Relaxed structures: Cd2CuP2O8

Films of Cd2CuP2O8 with (001) faces were cut to different thicknesses. Each has the bulk's composition, and bare surfaces. The in-plane lattice was held at the bulk's, and all atoms relaxed.

Cd2CuP2O8 (P-1), spin-polarized, relaxed in HSE06:
{"group": "P-1", "cell": {"a": 4.84, "b": 5.632, "c": 6.797, "alpha": 74.1, "beta": 87.08, "gamma": 69.71}, "sites": [["Cd", "2i", 0.2951, 0.2812, 0.307], ["Cu", "1a", 0, 0, 0], ["O", "2i", 0.1955, 0.6032, 0.6782], ["O", "2i", 0.2312, 0.22, 0.9888], ["O", "2i", 0.3163, 0.6906, 0.1598], ["O", "2i", 0.3878, 0.1366, 0.6498], ["P", "2i", 0.3713, 0.3178, 0.7866]]}

Cd2CuP2O8 (P-1), spin-polarized, relaxed in PBEsol:
{"group": "P-1", "cell": {"a": 4.795, "b": 5.621, "c": 6.755, "alpha": 74.18, "beta": 86.77, "gamma": 69.82}, "sites": [["Cd", "2i", 0.2967, 0.2817, 0.3079], ["Cu", "1a", 0, 0, 0], ["O", "2i", 0.1987, 0.6051, 0.6749], ["O", "2i", 0.2304, 0.2205, 0.9932], ["O", "2i", 0.3105, 0.6908, 0.1608], ["O", "2i", 0.3831, 0.1328, 0.6498], ["P", "2i", 0.3715, 0.3172, 0.7862]]}

Cd2CuP2O8 (P-1), spin-polarized, relaxed in r2SCAN:
{"group": "P-1", "cell": {"a": 4.784, "b": 5.619, "c": 6.753, "alpha": 74.44, "beta": 86.59, "gamma": 70.13}, "sites": [["Cd", "2i", 0.2965, 0.2813, 0.3095], ["Cu", "1a", 0, 0, 0], ["O", "2i", 0.2039, 0.6028, 0.6767], ["O", "2i", 0.2302, 0.2235, 0.9928], ["O", "2i", 0.3091, 0.6941, 0.1621], ["O", "2i", 0.3801, 0.1334, 0.6519], ["P", "2i", 0.3726, 0.3171, 0.787]]}

Cd2CuP2O8 (P-1), spin-polarized, relaxed in r2SCAN+D3(BJ)-ATM:
{"group": "P-1", "cell": {"a": 4.76, "b": 5.592, "c": 6.734, "alpha": 74.42, "beta": 86.25, "gamma": 70.26}, "sites": [["Cd", "2i", 0.2949, 0.2802, 0.3112], ["Cu", "1a", 0, 0, 0], ["O", "2i", 0.2073, 0.6045, 0.6761], ["O", "2i", 0.2299, 0.2253, 0.9942], ["O", "2i", 0.3061, 0.6949, 0.1642], ["O", "2i", 0.377, 0.1327, 0.653], ["P", "2i", 0.3734, 0.3178, 0.787]]}

The (001) surface of Cd2CuP2O8 (P-1), 6.5 Å film, spin-polarized, relaxed in HSE06:
13
Lattice="5.6317 -0.0136 0 -1.6675 4.5439 0 0 0 17.5487" pbc="T T F"
O 0.732 2.836 6.494
O 3.075 3.841 6.463
Cd 4.805 1.433 6.939
P 2.035 3.041 7.241
O 2.699 1.675 7.632
O 1.762 3.796 8.586
Cu 1.844 0.267 8.774
O 0.26 1.281 8.962
O -0.678 3.402 9.917
P -0.014 2.036 10.307
Cd 2.848 3.631 10.61
O 4.578 1.222 11.085
O 1.289 2.241 11.055

The (001) surface of Cd2CuP2O8 (P-1), 6.5 Å film, spin-polarized, relaxed in PBEsol:
13
Lattice="5.6213 -0.0005 0 -1.6538 4.5011 0 0 0 17.5487" pbc="T T F"
O 3.089 3.813 6.446
O 0.721 2.824 6.468
Cd 4.807 1.436 6.957
P 2.032 3.017 7.227
O 2.704 1.639 7.616
O 1.767 3.762 8.595
Cu 1.842 0.269 8.774
O 0.262 1.276 8.954
O -0.675 3.4 9.933
P -0.003 2.021 10.322
Cd 2.844 3.601 10.592
O 4.561 1.224 11.103
O 1.308 2.214 11.081

The (001) surface of Cd2CuP2O8 (P-1), 6.5 Å film, spin-polarized, relaxed in r2SCAN:
13
Lattice="5.6186 0.0163 0 -1.6396 4.4946 0 0 0 17.5487" pbc="T T F"
O 0.76 2.863 6.48
O 3.136 3.815 6.483
Cd 4.817 1.483 6.934
P 2.063 3.032 7.242
O 2.704 1.647 7.619
O 1.792 3.764 8.603
Cu 1.842 0.274 8.774
O 0.252 1.278 8.946
O -0.661 3.396 9.929
P -0.02 2.011 10.307
Cd 2.845 3.576 10.615
O 4.526 1.244 11.066
O 1.284 2.18 11.069

The (001) surface of Cd2CuP2O8 (P-1), 6.5 Å film, spin-polarized, relaxed in r2SCAN+D3(BJ)-ATM:
13
Lattice="5.5927 0.0232 0 -1.6263 4.474 0 0 0 17.5487" pbc="T T F"
O 0.767 2.875 6.475
O 3.153 3.802 6.496
Cd 4.805 1.496 6.924
P 2.068 3.025 7.245
O 2.695 1.633 7.612
O 1.797 3.746 8.61
Cu 1.833 0.275 8.774
O 0.244 1.278 8.939
O -0.654 3.391 9.937
P -0.028 1.999 10.304
Cd 2.828 3.551 10.625
O 4.48 1.246 11.053
O 1.273 2.149 11.073

The (001) surface of Cd2CuP2O8 (P-1), 13.0 Å film, spin-polarized, relaxed in HSE06:
26
Lattice="5.6317 -0.0136 0 -1.6675 4.5439 0 0 0 24.043" pbc="T T F"
O 0.701 2.823 6.491
O 3.046 3.804 6.484
Cd 4.762 1.411 6.877
P 2.003 2.997 7.254
O 2.661 1.615 7.598
O 1.726 3.712 8.619
Cu 1.807 0.214 8.728
O 0.211 1.242 8.888
O -0.778 3.366 9.789
P -0.201 1.979 10.187
Cd 2.774 3.525 10.713
O 4.314 1.207 10.887
O 1.042 2.128 11.076
O 2.823 3.216 12.967
O -0.448 4.137 13.156
Cd 1.092 1.819 13.33
P 4.066 3.364 13.856
O 4.644 1.977 14.254
O 3.654 4.102 15.155
Cu 3.727 0.586 15.315
O 2.14 1.632 15.424
O 1.205 3.729 16.445
P 1.863 2.347 16.789
Cd -0.897 3.933 17.166
O 0.82 1.54 17.559
O 3.165 2.521 17.552

The (001) surface of Cd2CuP2O8 (P-1), 13.0 Å film, spin-polarized, relaxed in PBEsol:
26
Lattice="5.6213 -0.0005 0 -1.6538 4.5011 0 0 0 24.043" pbc="T T F"
O 0.721 2.815 6.481
O 3.091 3.775 6.485
Cd 4.788 1.42 6.899
P 2.029 2.975 7.258
O 2.695 1.58 7.601
O 1.759 3.679 8.646
Cu 1.829 0.214 8.739
O 0.234 1.23 8.881
O -0.76 3.358 9.8
P -0.177 1.958 10.2
Cd 2.793 3.485 10.711
O 4.306 1.21 10.905
O 1.079 2.089 11.09
O 2.792 3.218 12.953
O -0.435 4.096 13.138
Cd 1.078 1.822 13.332
P 4.048 3.349 13.843
O 4.631 1.949 14.243
O 3.637 4.077 15.162
Cu 3.696 0.592 15.304
O 2.112 1.628 15.397
O 1.177 3.727 16.442
P 1.842 2.332 16.785
Cd -0.917 3.887 17.144
O 0.78 1.532 17.558
O 3.15 2.492 17.562

The (001) surface of Cd2CuP2O8 (P-1), 13.0 Å film, spin-polarized, relaxed in r2SCAN:
26
Lattice="5.6186 0.0163 0 -1.6396 4.4946 0 0 0 24.043" pbc="T T F"
O 0.756 2.867 6.493
O 3.134 3.794 6.512
Cd 4.799 1.479 6.879
P 2.059 3.006 7.267
O 2.694 1.607 7.601
O 1.785 3.702 8.647
Cu 1.83 0.24 8.74
O 0.223 1.249 8.878
O -0.731 3.375 9.81
P -0.175 1.971 10.194
Cd 2.799 3.501 10.722
O 4.305 1.253 10.894
O 1.08 2.079 11.075
O 2.805 3.237 12.968
O -0.42 4.064 13.149
Cd 1.086 1.815 13.321
P 4.06 3.345 13.849
O 4.616 1.942 14.233
O 3.662 4.067 15.165
Cu 3.695 0.582 15.303
O 2.1 1.614 15.396
O 1.191 3.71 16.442
P 1.826 2.31 16.776
Cd -0.914 3.837 17.164
O 0.751 1.523 17.531
O 3.129 2.449 17.55

The (001) surface of Cd2CuP2O8 (P-1), 13.0 Å film, spin-polarized, relaxed in r2SCAN+D3(BJ)-ATM:
26
Lattice="5.5927 0.0232 0 -1.6263 4.474 0 0 0 24.043" pbc="T T F"
O 0.767 2.894 6.494
O 3.154 3.796 6.53
Cd 4.79 1.507 6.873
P 2.067 3.016 7.276
O 2.688 1.611 7.602
Cu 1.825 0.258 8.749
O 1.793 3.702 8.659
O 0.214 1.262 8.876
O -0.717 3.386 9.831
P -0.175 1.975 10.197
Cd 2.786 3.501 10.732
O 4.273 1.27 10.896
O 1.085 2.058 11.073
O 2.789 3.241 12.97
O -0.399 4.029 13.147
Cd 1.088 1.799 13.311
P 4.049 3.325 13.846
O 4.59 1.913 14.212
O 3.659 4.038 15.167
Cu 3.675 0.567 15.294
O 2.081 1.597 15.385
O 1.186 3.689 16.441
P 1.807 2.284 16.767
Cd -0.916 3.792 17.17
O 0.72 1.503 17.513
O 3.107 2.405 17.549

The (001) surface of Cd2CuP2O8 (P-1), 19.5 Å film, spin-polarized, relaxed in HSE06:
39
Lattice="5.6317 -0.0136 0 -1.6675 4.5439 0 0 0 30.5373" pbc="T T F"
O 0.715 2.804 6.471
O 3.061 3.782 6.465
Cd 4.775 1.391 6.85
P 2.017 2.976 7.235
O 2.674 1.593 7.576
O 1.74 3.689 8.602
Cu 1.819 0.191 8.703
O 0.221 1.219 8.859
O -0.769 3.345 9.763
P -0.191 1.957 10.156
Cd 2.789 3.502 10.709
O 4.325 1.186 10.862
O 1.053 2.102 11.044
O 2.794 3.198 12.965
O -0.48 4.095 13.168
Cd 1.051 1.784 13.283
P 4.035 3.318 13.866
O 4.608 1.917 14.224
O 3.62 4.019 15.185
Cu 3.689 0.533 15.269
O 2.09 1.591 15.352
O 1.102 3.693 16.313
P 1.675 2.293 16.672
Cd -0.973 3.84 17.255
O 0.558 1.529 17.369
O 2.916 2.412 17.572
O -0.975 3.522 19.493
O 1.385 4.425 19.676
Cd 2.921 2.108 19.828
P 0.27 3.667 20.381
O 0.848 2.279 20.774
O -0.143 4.405 21.678
Cu -0.073 0.889 21.834
O 3.97 1.921 21.936
O 3.036 4.018 22.961
P 3.693 2.634 23.302
Cd 0.935 4.219 23.687
O 2.649 1.828 24.072
O -0.636 2.819 24.066

The (001) surface of Cd2CuP2O8 (P-1), 19.5 Å film, spin-polarized, relaxed in PBEsol:
39
Lattice="5.6213 -0.0005 0 -1.6538 4.5011 0 0 0 30.5373" pbc="T T F"
O 0.727 2.817 6.486
O 3.1 3.77 6.488
Cd 4.792 1.419 6.892
P 2.036 2.972 7.263
O 2.699 1.575 7.601
Cu 1.835 0.208 8.738
O 1.769 3.673 8.653
O 0.234 1.219 8.873
O -0.751 3.351 9.803
P -0.168 1.948 10.192
Cd 2.808 3.479 10.731
O 4.321 1.205 10.911
O 1.097 2.071 11.072
O 2.779 3.207 12.973
O -0.448 4.053 13.159
Cd 1.054 1.787 13.293
P 4.039 3.304 13.868
O 4.615 1.889 14.225
O 3.632 3.997 15.209
Cu 3.683 0.537 15.269
O 2.081 1.579 15.328
O 1.097 3.687 16.312
P 1.674 2.272 16.67
Cd -0.963 3.789 17.244
O 0.539 1.523 17.379
O 2.934 2.369 17.564
O -1.006 3.505 19.465
O 1.392 4.371 19.627
Cd 2.905 2.097 19.806
P 0.26 3.627 20.345
O 0.842 2.225 20.734
O -0.143 4.357 21.664
Cu -0.09 0.867 21.799
O 3.944 1.903 21.884
O 3.013 4.001 22.936
P 3.677 2.604 23.274
Cd 0.92 4.157 23.645
O 2.613 1.805 24.049
O -0.635 2.759 24.052

The (001) surface of Cd2CuP2O8 (P-1), 19.5 Å film, spin-polarized, relaxed in r2SCAN:
39
Lattice="5.6186 0.0163 0 -1.6396 4.4946 0 0 0 30.5373" pbc="T T F"
O 0.759 2.866 6.49
O 3.137 3.79 6.506
Cd 4.801 1.475 6.866
P 2.063 3.003 7.263
O 2.698 1.602 7.593
O 1.792 3.697 8.644
Cu 1.835 0.234 8.73
O 0.224 1.241 8.864
O -0.726 3.369 9.801
P -0.168 1.965 10.179
Cd 2.812 3.498 10.732
O 4.317 1.248 10.89
O 1.092 2.07 11.053
O 2.793 3.233 12.981
O -0.434 4.038 13.163
Cd 1.064 1.794 13.283
P 4.05 3.315 13.867
O 4.603 1.9 14.213
O 3.655 4.005 15.203
Cu 3.683 0.548 15.269
O 2.071 1.585 15.334
O 1.123 3.691 16.324
P 1.677 2.276 16.67
Cd -0.956 3.78 17.255
O 0.542 1.537 17.374
O 2.933 2.358 17.556
O -0.985 3.504 19.484
O 1.41 4.343 19.647
Cd 2.915 2.093 19.806
P 0.276 3.609 20.359
O 0.834 2.205 20.736
O -0.116 4.333 21.673
Cu -0.088 0.846 21.808
O 3.934 1.894 21.893
O 3.029 3.988 22.944
P 3.664 2.588 23.274
Cd 0.925 4.115 23.671
O 2.59 1.801 24.032
O -0.651 2.708 24.047

The (001) surface of Cd2CuP2O8 (P-1), 19.5 Å film, spin-polarized, relaxed in r2SCAN+D3(BJ)-ATM:
39
Lattice="5.5927 0.0232 0 -1.6263 4.474 0 0 0 30.5373" pbc="T T F"
O 0.777 2.951 6.503
O 3.165 3.846 6.537
Cd 4.797 1.561 6.869
P 2.078 3.067 7.285
O 2.697 1.66 7.605
O 1.806 3.75 8.669
Cu 1.836 0.305 8.75
O 0.219 1.304 8.868
O -0.704 3.43 9.833
P -0.162 2.017 10.19
Cd 2.804 3.544 10.755
O 4.292 1.313 10.901
O 1.106 2.092 11.057
O 2.78 3.262 12.993
O -0.411 4.023 13.169
Cd 1.068 1.801 13.275
P 4.042 3.315 13.872
O 4.579 1.892 14.201
O 3.656 3.995 15.214
Cu 3.667 0.55 15.269
O 2.051 1.579 15.323
O 1.128 3.682 16.336
P 1.665 2.259 16.665
Cd -0.954 3.751 17.262
O 0.525 1.528 17.369
O 2.928 2.313 17.544
O -0.991 3.459 19.481
O 1.415 4.261 19.636
Cd 2.903 2.031 19.782
P 0.277 3.534 20.347
O 0.819 2.121 20.704
O -0.105 4.247 21.669
Cu -0.095 0.773 21.787
O 3.901 1.824 21.868
O 3.01 3.914 22.932
P 3.63 2.507 23.252
Cd 0.91 4.013 23.668
O 2.542 1.728 24.001
O -0.662 2.601 24.034
